Relaxed structures: ScBiO3

Biaxial strain was applied to ScBiO3 in the (001) plane. Positive strain is tensile. The atoms and the rest of the lattice relaxed, so that the only stress is the imposed one.

ScBiO3 (Cc), relaxed in PBE0:
{"group": "Cc", "cell": {"a": 9.892, "b": 5.85, "c": 10.053, "beta": 108.5}, "sites": [["Bi", "4a", 0.0052, 0.1761, 0.0014], ["Bi", "4a", 0.2324, 0.3239, 0.7296], ["O", "4a", 0.0156, 0.0306, 0.201], ["O", "4a", 0.0292, 0.4666, 0.7306], ["O", "4a", 0.2085, 0.0334, 0.0006], ["O", "4a", 0.222, 0.4694, 0.53], ["O", "4a", 0.2867, 0.3178, 0.2821], ["O", "4a", 0.4509, 0.3178, 0.949], ["Sc", "4a", 0.1188, 0.25, 0.3655], ["Sc", "4a", 0.3688, 0.2497, 0.1155]]}

ScBiO3 (Cc), relaxed in HSE06:
{"group": "Cc", "cell": {"a": 9.895, "b": 5.854, "c": 10.055, "beta": 108.53}, "sites": [["Bi", "4a", 0.2677, 0.1754, 0.7706], ["Bi", "4a", 0.4947, 0.3246, 0.4984], ["O", "4a", 0.049, 0.1825, 0.551], ["O", "4a", 0.2133, 0.1824, 0.2179], ["O", "4a", 0.278, 0.0302, 0.9701], ["O", "4a", 0.2915, 0.4671, 0.4992], ["O", "4a", 0.4709, 0.033, 0.7697], ["O", "4a", 0.4844, 0.4697, 0.2988], ["Sc", "4a", 0.1312, 0.2506, 0.3845], ["Sc", "4a", 0.3812, 0.25, 0.1345]]}

ScBiO3 (Cc), -3% biaxial strain in the (001) plane, relaxed in PBEsol:
{"group": "Cc", "cell": {"a": 9.532, "b": 5.609, "c": 10.133, "beta": 107.28}, "sites": [["Bi", "4a", 0.2359, 0.2876, 0.7404], ["Bi", "4a", 0.4977, 0.2908, 0.4922], ["O", "4a", 0.0234, 0.0369, 0.1944], ["O", "4a", 0.0276, 0.4524, 0.7446], ["O", "4a", 0.2075, 0.0558, 0.9832], ["O", "4a", 0.2214, 0.4523, 0.5378], ["O", "4a", 0.2915, 0.3213, 0.2858], ["O", "4a", 0.4464, 0.3214, 0.9455], ["Sc", "4a", 0.1188, 0.2487, 0.3656], ["Sc", "4a", 0.3681, 0.2641, 0.1158]]}

ScBiO3 (Cc), -3% biaxial strain in the (001) plane, relaxed in r2SCAN:
{"group": "Cc", "cell": {"a": 9.593, "b": 5.658, "c": 10.181, "beta": 107.29}, "sites": [["Bi", "4a", 0.2358, 0.297, 0.7369], ["Bi", "4a", 0.4987, 0.2991, 0.4951], ["O", "4a", 0.021, 0.0375, 0.1954], ["O", "4a", 0.0292, 0.4542, 0.7414], ["O", "4a", 0.2066, 0.0514, 0.9877], ["O", "4a", 0.222, 0.4546, 0.5366], ["O", "4a", 0.2906, 0.3223, 0.2845], ["O", "4a", 0.4472, 0.3223, 0.9465], ["Sc", "4a", 0.1189, 0.2489, 0.3656], ["Sc", "4a", 0.3682, 0.2601, 0.1157]]}

ScBiO3 (Cc), -3% biaxial strain in the (001) plane, relaxed in PBE0:
{"group": "Cc", "cell": {"a": 9.596, "b": 5.675, "c": 10.162, "beta": 107.34}, "sites": [["Bi", "4a", 0.0001, 0.1943, 0.0026], ["Bi", "4a", 0.2647, 0.1961, 0.7656], ["O", "4a", 0.052, 0.1777, 0.5524], ["O", "4a", 0.2103, 0.1774, 0.2164], ["O", "4a", 0.2777, 0.0431, 0.9646], ["O", "4a", 0.2934, 0.4523, 0.5093], ["O", "4a", 0.4704, 0.0433, 0.7612], ["O", "4a", 0.4804, 0.4633, 0.3037], ["Sc", "4a", 0.1317, 0.2424, 0.3843], ["Sc", "4a", 0.3811, 0.2512, 0.1345]]}

ScBiO3 (Cc), -3% biaxial strain in the (001) plane, relaxed in HSE06:
{"group": "Cc", "cell": {"a": 9.599, "b": 5.678, "c": 10.164, "beta": 107.36}, "sites": [["Bi", "4a", 0.2352, 0.3045, 0.7343], ["Bi", "4a", 0.5, 0.3064, 0.4975], ["O", "4a", 0.0196, 0.0363, 0.1964], ["O", "4a", 0.0295, 0.4572, 0.7386], ["O", "4a", 0.2067, 0.0473, 0.991], ["O", "4a", 0.2223, 0.4572, 0.5353], ["O", "4a", 0.2897, 0.3224, 0.2836], ["O", "4a", 0.448, 0.3221, 0.9475], ["Sc", "4a", 0.1189, 0.2488, 0.3655], ["Sc", "4a", 0.3683, 0.2574, 0.1157]]}

ScBiO3 (Cc), -1.5% biaxial strain in the (001) plane, relaxed in PBEsol:
{"group": "Cc", "cell": {"a": 9.68, "b": 5.696, "c": 10.068, "beta": 107.91}, "sites": [["Bi", "4a", 0.0005, 0.1996, 0.0055], ["Bi", "4a", 0.2661, 0.2028, 0.7619], ["O", "4a", 0.0528, 0.1806, 0.5546], ["O", "4a", 0.2097, 0.1806, 0.2146], ["O", "4a", 0.2771, 0.0432, 0.9644], ["O", "4a", 0.2922, 0.4506, 0.5117], ["O", "4a", 0.4728, 0.0412, 0.7602], ["O", "4a", 0.4777, 0.4684, 0.3031], ["Sc", "4a", 0.1319, 0.2397, 0.3842], ["Sc", "4a", 0.3811, 0.2517, 0.1344]]}

ScBiO3 (Cc), +1.5% biaxial strain in the (001) plane, relaxed in PBEsol:
{"group": "Cc", "cell": {"a": 9.974, "b": 5.869, "c": 9.948, "beta": 109.19}, "sites": [["Bi", "4a", 0.0051, 0.1791, 0.9995], ["Bi", "4a", 0.2316, 0.3204, 0.7319], ["O", "4a", 0.0176, 0.0238, 0.2024], ["O", "4a", 0.0271, 0.4714, 0.7293], ["O", "4a", 0.2099, 0.0301, 0.0013], ["O", "4a", 0.2218, 0.4735, 0.529], ["O", "4a", 0.2882, 0.3139, 0.2847], ["O", "4a", 0.4492, 0.3139, 0.946], ["Sc", "4a", 0.1189, 0.2495, 0.3655], ["Sc", "4a", 0.3687, 0.2497, 0.1156]]}

ScBiO3 (Cc), +1.5% biaxial strain in the (001) plane, relaxed in r2SCAN:
{"group": "C2/c", "cell": {"a": 10.038, "b": 5.921, "c": 10.007, "beta": 109.05}, "sites": [["Bi", "8f", 0.1374, 0.1727, 0.6359], ["O", "8f", 0.0823, 0.1845, 0.0828], ["O", "8f", 0.1466, 0.027, 0.837], ["O", "8f", 0.1595, 0.4704, 0.3628], ["Sc", "4c", 0.25, 0.25, 0], ["Sc", "4e", 0, 0.2525, 0.25]]}

ScBiO3 (Cc), +1.5% biaxial strain in the (001) plane, relaxed in PBE0:
{"group": "Cc", "cell": {"a": 10.041, "b": 5.938, "c": 9.999, "beta": 109.06}, "sites": [["Bi", "4a", 0.2698, 0.1665, 0.7725], ["Bi", "4a", 0.4926, 0.3336, 0.4964], ["O", "4a", 0.0474, 0.1849, 0.5501], ["O", "4a", 0.2149, 0.1848, 0.2189], ["O", "4a", 0.2773, 0.0262, 0.9725], ["O", "4a", 0.2909, 0.4724, 0.4952], ["O", "4a", 0.4715, 0.0275, 0.7738], ["O", "4a", 0.4849, 0.474, 0.2964], ["Sc", "4a", 0.1312, 0.2548, 0.3845], ["Sc", "4a", 0.3812, 0.25, 0.1345]]}

ScBiO3 (Cc), +1.5% biaxial strain in the (001) plane, relaxed in HSE06:
{"group": "Cc", "cell": {"a": 10.044, "b": 5.942, "c": 10.001, "beta": 109.08}, "sites": [["Bi", "4a", 0.0075, 0.1657, 0.0038], ["Bi", "4a", 0.2301, 0.3342, 0.7273], ["O", "4a", 0.0151, 0.0257, 0.2038], ["O", "4a", 0.0284, 0.4729, 0.726], ["O", "4a", 0.2092, 0.0272, 0.0051], ["O", "4a", 0.2227, 0.4741, 0.5273], ["O", "4a", 0.285, 0.3149, 0.2811], ["O", "4a", 0.4526, 0.3148, 0.95], ["Sc", "4a", 0.1188, 0.25, 0.3655], ["Sc", "4a", 0.3688, 0.245, 0.1155]]}

ScBiO3 (Cc), +3% biaxial strain in the (001) plane, relaxed in PBEsol:
{"group": "Cc", "cell": {"a": 10.122, "b": 5.956, "c": 9.889, "beta": 109.82}, "sites": [["Bi", "4a", 0.0073, 0.1685, 0.0017], ["Bi", "4a", 0.2302, 0.3314, 0.7294], ["O", "4a", 0.0161, 0.0194, 0.2054], ["O", "4a", 0.0267, 0.4781, 0.7242], ["O", "4a", 0.2109, 0.0221, 0.0069], ["O", "4a", 0.2218, 0.4802, 0.5258], ["O", "4a", 0.2872, 0.3108, 0.2843], ["O", "4a", 0.4504, 0.3108, 0.9467], ["Sc", "4a", 0.1188, 0.2499, 0.3655], ["Sc", "4a", 0.3688, 0.2441, 0.1156]]}

ScBiO3 (Cc), +3% biaxial strain in the (001) plane, relaxed in r2SCAN:
{"group": "C2/c", "cell": {"a": 10.186, "b": 6.008, "c": 9.951, "beta": 109.61}, "sites": [["Bi", "8f", 0.1395, 0.3368, 0.1378], ["O", "8f", 0.0839, 0.313, 0.5837], ["O", "8f", 0.1462, 0.4771, 0.3396], ["O", "8f", 0.1588, 0.0241, 0.8587], ["Sc", "4d", 0.25, 0.25, 0.5], ["Sc", "4e", 0, 0.243, 0.75]]}

ScBiO3 (Cc), +3% biaxial strain in the (001) plane, relaxed in PBE0:
{"group": "Cc", "cell": {"a": 10.19, "b": 6.026, "c": 9.947, "beta": 109.57}, "sites": [["Bi", "4a", 0.0097, 0.157, 0.0055], ["Bi", "4a", 0.2279, 0.343, 0.7256], ["O", "4a", 0.0146, 0.0225, 0.2062], ["O", "4a", 0.0278, 0.4773, 0.7226], ["O", "4a", 0.2099, 0.0226, 0.0084], ["O", "4a", 0.2229, 0.4777, 0.5249], ["O", "4a", 0.2832, 0.3125, 0.2798], ["O", "4a", 0.4545, 0.3125, 0.9513], ["Sc", "4a", 0.1188, 0.25, 0.3655], ["Sc", "4a", 0.3688, 0.2408, 0.1155]]}

ScBiO3 (Cc), +3% biaxial strain in the (001) plane, relaxed in HSE06:
{"group": "Cc", "cell": {"a": 10.193, "b": 6.03, "c": 9.949, "beta": 109.59}, "sites": [["Bi", "4a", 0.0098, 0.1564, 0.0057], ["Bi", "4a", 0.2279, 0.3437, 0.7254], ["O", "4a", 0.0147, 0.0222, 0.2063], ["O", "4a", 0.0277, 0.4777, 0.7224], ["O", "4a", 0.2099, 0.0223, 0.0086], ["O", "4a", 0.2229, 0.4779, 0.5248], ["O", "4a", 0.2831, 0.3122, 0.2798], ["O", "4a", 0.4545, 0.3122, 0.9513], ["Sc", "4a", 0.1188, 0.25, 0.3655], ["Sc", "4a", 0.3688, 0.2406, 0.1155]]}

ScBiO3 (Cc), +3% biaxial strain in the (001) plane, other dimensions held, relaxed in PBEsol:
{"group": "Cc", "cell": {"a": 10.122, "b": 5.956, "c": 10.039, "beta": 109.06}, "sites": [["Bi", "4a", 0.007, 0.167, 0.003], ["Bi", "4a", 0.2304, 0.3329, 0.7282], ["O", "4a", 0.0155, 0.023, 0.2047], ["O", "4a", 0.0275, 0.4751, 0.7256], ["O", "4a", 0.21, 0.0253, 0.0053], ["O", "4a", 0.2226, 0.4763, 0.5265], ["O", "4a", 0.2863, 0.3116, 0.2825], ["O", "4a", 0.4513, 0.3116, 0.9485], ["Sc", "4a", 0.1189, 0.2498, 0.3656], ["Sc", "4a", 0.3688, 0.2445, 0.1156]]}

ScBiO3 (Cc), +3% biaxial strain in the (001) plane, other dimensions held, relaxed in r2SCAN:
{"group": "C2/c", "cell": {"a": 10.186, "b": 6.008, "c": 10.094, "beta": 108.99}, "sites": [["Bi", "8f", 0.1396, 0.3384, 0.1395], ["O", "8f", 0.085, 0.3132, 0.5857], ["O", "8f", 0.1458, 0.4745, 0.3392], ["O", "8f", 0.1593, 0.0262, 0.8595], ["Sc", "4d", 0.25, 0.25, 0.5], ["Sc", "4e", 0, 0.2429, 0.75]]}

ScBiO3 (Cc), +3% biaxial strain in the (001) plane, other dimensions held, relaxed in PBE0:
{"group": "Cc", "cell": {"a": 10.19, "b": 6.026, "c": 10.084, "beta": 109.01}, "sites": [["Bi", "4a", 0.2724, 0.1558, 0.7763], ["Bi", "4a", 0.4901, 0.3444, 0.4926], ["O", "4a", 0.0443, 0.1875, 0.5467], ["O", "4a", 0.218, 0.1874, 0.2222], ["O", "4a", 0.2768, 0.0248, 0.9748], ["O", "4a", 0.2905, 0.4757, 0.492], ["O", "4a", 0.4719, 0.0243, 0.7769], ["O", "4a", 0.4855, 0.4753, 0.2941], ["Sc", "4a", 0.1312, 0.2594, 0.3845], ["Sc", "4a", 0.3812, 0.25, 0.1345]]}

ScBiO3 (Cc), +3% biaxial strain in the (001) plane, other dimensions held, relaxed in HSE06:
{"group": "Cc", "cell": {"a": 10.193, "b": 6.03, "c": 10.086, "beta": 109.04}, "sites": [["Bi", "4a", 0.2725, 0.1552, 0.7765], ["Bi", "4a", 0.49, 0.345, 0.4925], ["O", "4a", 0.0443, 0.1878, 0.5466], ["O", "4a", 0.2181, 0.1876, 0.2223], ["O", "4a", 0.2768, 0.0246, 0.975], ["O", "4a", 0.2905, 0.4761, 0.4918], ["O", "4a", 0.4719, 0.0239, 0.7771], ["O", "4a", 0.4854, 0.4756, 0.2939], ["Sc", "4a", 0.1312, 0.2596, 0.3845], ["Sc", "4a", 0.3812, 0.25, 0.1345]]}
